Relaxed structures: TiCoSb

In TiCoSb, a fraction x of the Ti atoms was replaced by Zr. Every composition used one cell of 12 atoms with 4 of these sites, and the atoms and the lattice relaxed.

ZrTi3Co4Sb4 (P-43m), relaxed in PBEsol:
{"group": "P-43m", "cell": {"a": 5.874}, "sites": [["Co", "4e", 0.2536, 0.2536, 0.2536], ["Sb", "1b", 0.5, 0.5, 0.5], ["Sb", "3d", 0, 0, 0.5], ["Ti", "3c", 0, 0.5, 0.5], ["Zr", "1a", 0, 0, 0]]}

ZrTiCo2Sb2 (P-4m2), relaxed in PBEsol:
{"group": "P-4m2", "cell": {"a": 4.19, "c": 5.928}, "sites": [["Co", "2g", 0, 0.5, 0.7424], ["Sb", "1b", 0.5, 0.5, 0], ["Sb", "1d", 0, 0, 0.5], ["Ti", "1c", 0.5, 0.5, 0.5], ["Zr", "1a", 0, 0, 0]]}

Zr3TiCo4Sb4 (P-43m), relaxed in PBEsol:
{"group": "P-43m", "cell": {"a": 5.976}, "sites": [["Co", "4e", 0.246, 0.246, 0.246], ["Sb", "1b", 0.5, 0.5, 0.5], ["Sb", "3d", 0, 0, 0.5], ["Ti", "1a", 0, 0, 0], ["Zr", "3c", 0, 0.5, 0.5]]}
